Relaxed structures: YRh2B2C

In YRh2B2C, a fraction x of the B atoms was replaced by Ga. Every composition used one cell of 12 atoms with 4 of these sites, and the atoms and the lattice relaxed.

YRh2B2C (Fmmm), relaxed in OFR2 (VASP):
{"group": "Fmmm", "cell": {"a": 5.305, "b": 5.308, "c": 10.372}, "sites": [["B", "8i", 0, 0, 0.3548], ["C", "4b", 0, 0, 0.5], ["Rh", "8f", 0.25, 0.25, 0.25], ["Y", "4a", 0, 0, 0]]}

Y2Rh4GaB3C2 (Amm2), unstable to distortion according to a learned potential, relaxed in PBEsol (our DFT code):
{"group": "Amm2", "cell": {"a": 5.464, "b": 5.387, "c": 10.733}, "sites": [["B", "2a", 0, 0, 0.3302], ["B", "2b", 0.5, 0, 0.1466], ["B", "2b", 0.5, 0, 0.8654], ["C", "2a", 0, 0, 0.4681], ["C", "2b", 0.5, 0, 0.006], ["Ga", "2a", 0, 0, 0.64], ["Rh", "8f", 0.264, 0.2449, 0.2597], ["Y", "2a", 0, 0, 0.9939], ["Y", "2b", 0.5, 0, 0.511]]}

YRh2GaBC (Fmm2), relaxed in r2SCAN (our DFT code):
{"group": "Fmm2", "cell": {"a": 5.351, "b": 5.352, "c": 12.154}, "sites": [["B", "4a", 0, 0, 0.3598], ["C", "4a", 0, 0, 0.485], ["Ga", "4a", 0, 0, 0.6406], ["Rh", "8b", 0.25, 0.25, 0.271], ["Y", "4a", 0, 0, 0.9727]]}

YRh2GaBC (Fmm2), relaxed in PBEsol (our DFT code):
{"group": "Fmm2", "cell": {"a": 5.294, "b": 5.296, "c": 12.225}, "sites": [["B", "4a", 0, 0, 0.3607], ["C", "4a", 0, 0, 0.4852], ["Ga", "4a", 0, 0, 0.6395], ["Rh", "8b", 0.25, 0.25, 0.2716], ["Y", "4a", 0, 0, 0.9713]]}

YRh2GaBC (Fmm2), relaxed in OFR2 (VASP):
{"group": "Fmm2", "cell": {"a": 5.311, "b": 5.313, "c": 12.225}, "sites": [["B", "4a", 0, 0, 0.3599], ["C", "4a", 0, 0, 0.4856], ["Ga", "4a", 0, 0, 0.6401], ["Rh", "8b", 0.25, 0.25, 0.271], ["Y", "4a", 0, 0, 0.9724]]}

YRh2GaBC (Fmm2), relaxed in HSE06 (our DFT code):
{"group": "Fmm2", "cell": {"a": 5.372, "b": 5.373, "c": 12.0}, "sites": [["B", "4a", 0, 0, 0.3573], ["C", "4a", 0, 0, 0.484], ["Ga", "4a", 0, 0, 0.6421], ["Rh", "8b", 0.25, 0.25, 0.2721], ["Y", "4a", 0, 0, 0.9724]]}

Y2Rh4Ga3BC2 (Amm2), relaxed in PBEsol (our DFT code):
{"group": "Amm2", "cell": {"a": 5.429, "b": 5.36, "c": 12.852}, "sites": [["B", "2a", 0, 0, 0.3629], ["C", "2a", 0, 0, 0.4827], ["C", "2b", 0.5, 0, 0.0057], ["Ga", "2a", 0, 0, 0.634], ["Ga", "2b", 0.5, 0, 0.1493], ["Ga", "2b", 0.5, 0, 0.8613], ["Rh", "8f", 0.2336, 0.2407, 0.2645], ["Y", "2a", 0, 0, 0.9731], ["Y", "2b", 0.5, 0, 0.4729]]}

YRh2Ga2C (Fmmm), relaxed in r2SCAN (our DFT code):
{"group": "Fmmm", "cell": {"a": 5.384, "b": 5.385, "c": 13.824}, "sites": [["C", "4b", 0, 0, 0.5], ["Ga", "8i", 0, 0, 0.3615], ["Rh", "8f", 0.25, 0.25, 0.25], ["Y", "4a", 0, 0, 0]]}

YRh2Ga2C (started in Fmmm), relaxed in PBEsol (our DFT code):
{"group": "I4/mmm", "cell": {"a": 3.763, "c": 13.914}, "sites": [["C", "2b", 0, 0, 0.5], ["Ga", "4e", 0, 0, 0.3628], ["Rh", "4d", 0, 0.5, 0.25], ["Y", "2a", 0, 0, 0]]}

YRh2Ga2C (Fmmm), relaxed in OFR2 (VASP):
{"group": "Fmmm", "cell": {"a": 5.342, "b": 5.343, "c": 13.869}, "sites": [["C", "4b", 0, 0, 0.5], ["Ga", "8i", 0, 0, 0.3619], ["Rh", "8f", 0.25, 0.25, 0.25], ["Y", "4a", 0, 0, 0]]}

YRh2Ga2C (started in Fmmm), relaxed in HSE06 (our DFT code):
{"group": "I4/mmm", "cell": {"a": 3.844, "c": 13.613}, "sites": [["C", "2b", 0, 0, 0.5], ["Ga", "4e", 0, 0, 0.3591], ["Rh", "4d", 0, 0.5, 0.25], ["Y", "2a", 0, 0, 0]]}
